Crystal record: LaCrSe3 (R-3)

LaCrSe3 was modelled from LaCrO3 (R-3c) by replacing O by Se.

How was it computed?
The geometry is from r2SCAN (VASP, 520 eV cutoff) under symmetry constraints. Single-point runs followed with the hybrid HSE06 (VASP) and LDA (Quantum ESPRESSO). Values from PBEsol (VASP) follow a separate relaxation.

Computing times, on virtual CPUs of a shared Intel Xeon server
Method | k-points | One run
r2SCAN (VASP) | 5×5×5 | not given
PBEsol (VASP) | 5×5×5 | not given
LDA (Quantum ESPRESSO) | 5×5×5 | 6.2 min on 4 CPUs
r2SCAN+rVV10 (VASP) | 5×5×5 | not given
HSE06 (VASP) | 3×3×3 | not given
One run is the wall time to compute the 10-atom cell from scratch, at fixed geometry with those k-points, plus any analysis of its bands, orbitals and charges, which differs between methods.

To within 0.02 Å, the relaxed crystal has the higher symmetry R-3c. In a test of crystals so near a higher symmetry, about one in twenty had stopped over 1 meV per atom short of its minimum. Bulk LaCrSe3 was computed with one antiparallel order, which can lower its symmetry. At its relaxed geometry under PBEsol, the parallel order ends within 15 meV per magnetic atom, so the true order is left open.

Where are the atoms?
data_LaCrSe3
_symmetry_space_group_name_H-M 'R-3'
_symmetry_Int_Tables_number 148
_cell_length_a 7.185
_cell_length_b 7.185
_cell_length_c 15.769
_cell_angle_alpha 90
_cell_angle_beta 90
_cell_angle_gamma 120
loop_
_atom_site_label
_atom_site_fract_x
_atom_site_fract_y
_atom_site_fract_z
Se1 0.4111 0 0.25
Cr1 0 0 0.5
Cr2 0 0 0
La1 0 0 0.2499

Cr has 6 Se at 2.54 Å.

What does the calculation predict?
Property | Method and value
Band gap (eV) | r2SCAN gives 0.22, HSE06 gives 0.74, PBEsol gives 0.00, LDA gives 0.00
Formation energy (eV/atom) | r2SCAN gives −1.487, PBEsol gives −1.167
Volume per atom (Å³) | r2SCAN gives 23.50, PBEsol gives 22.25

The r2SCAN gap is so narrow that the bands may be crossed or inverted. r2SCAN in the program GPAW has no result, as it didn't converge within the allowed steps.